Orthorhombic WMoSO3 from first principles

WMoSO3 was modelled from WMoO4 (P-1; itself made from WO2 by substitution) by replacing 25% of the O by S in an ordered pattern.

The geometry is from r2SCAN (VASP, 520 eV cutoff) under symmetry constraints. Values from the machine-learned potential PET-MAD-S 1.6 follow a separate relaxation.

Computing times, on virtual CPUs of a shared server
Method | k-points | One run
r2SCAN (VASP) | 14×8×8 | 3.5 min on 2 CPUs
revTPSS (VASP) | 14×8×8 | 3 min on 2 CPUs
PET-MAD-S 1.6 | n/a | under 1 s on 1 CPU
One run is the wall time to compute the 6-atom cell from scratch, at fixed geometry with those k-points, plus any analysis of its bands, orbitals and charges, which differs between methods.

The density of states is a broadened average over interpolated bands, and can be 20% or more from the value at the Fermi level itself. The formation energy's elemental references include the S8 molecule.

Formation energy (eV/atom): r2SCAN gives −1.520
Volume per atom (Å³): r2SCAN gives 12.75, PET-MAD-S 1.6 gives 12.76
Bulk modulus (GPa): PET-MAD-S 1.6 gives 193
Density of states within 0.4 eV of E_F (states/eV per atom): r2SCAN gives 0.42

It has no band gap in r2SCAN, and the states at the Fermi level are mainly Mo d and W d.

At 0 K, PET-MAD-S 1.6 finds it unstable, with imaginary vibration in a supercell of 48 atoms (down to 371i cm⁻¹).

The crystal is orthorhombic, Amm2 (No. 38), with a = 2.848 Å, b = 6.956 Å, c = 7.721 Å. Its sites are S 2b (1/2, 0, 0.716); O 4d (0, 0.210, 0.002), 2b (1/2, 0, 0.273); Mo 2a (0, 0, 0.483); W 2b (1/2, 0, 0.024).